Pb5ZnS2Te4 (Cm)

Pb5ZnS2Te4 was built from Cd5ZnS2Te4 (Cm; itself made from CdTe by substitution) by replacing Cd by Pb.

r2SCAN: meta-GGA DFT (VASP), gave the structure
HSE06: hybrid DFT (VASP), at the r2SCAN geometry
PBEsol: plane-wave DFT (VASP), relaxed for itself

Computing times, on virtual CPUs of a shared AMD EPYC server
Method | k-points | One run
r2SCAN (VASP) | 6×4×6 | not given
r2SCAN (GPAW) | 6×4×6 | 50 min on 8 CPUs
PBEsol (VASP) | 6×4×6 | not given
TPSSh (VASP) | 3×2×3 | not given
HSE06 (VASP) | 3×2×3 | not given
One run is the wall time to compute the 12-atom cell from scratch, at fixed geometry with those k-points, plus any analysis of its bands, orbitals and charges, which differs between methods.

The cell's proportions changed by 73% as it relaxed. Spin-orbit coupling is left out of the properties listed below, though the crystal holds Pb and Te. The formation energy's elemental references include the S8 molecule.

The crystal is monoclinic (Cm). Its primitive cell in fractional coordinates:
a, b, c = 4.391, 10.588, 11.086 Å; α, β, γ = 126.08°, 101.42°, 90°
S 0.1181 0.1197 0.2363
S 0.9914 0.6606 0.9828
Zn 0.8567 0.5134 0.7133
Pb 0.9616 0.9359 0.9232
Pb 0.4893 0.4962 0.9785
Pb 0.6275 0.9717 0.255
Pb 0.1464 0.4408 0.2928
Pb 0.2986 0.9888 0.5972
Te 0.6656 0.6738 0.3311
Te 0.3185 0.5936 0.6369
Te 0.8043 0.2026 0.6087
Te 0.472 0.1528 0.944

Zn has 1 S at 2.35 and 3 Te at 2.66 to 2.76 Å.

Property | r2SCAN | HSE06 | PBEsol
Band gap (eV) | 1.09 | 1.34 | 0.53
Formation energy (eV/atom) | −0.467 | n/a | −0.319
Volume per atom (Å³) | 33.66 | n/a | 31.60
Harmonic-mean electron mass (m_e) | 0.572 | n/a | 0.626

In r2SCAN the gap is indirect; the valence edge is mainly Te p, S p and Pb s.

At 0 K, the machine-learned potential PET-OMat-S finds no imaginary vibration in a supercell of 48 atoms.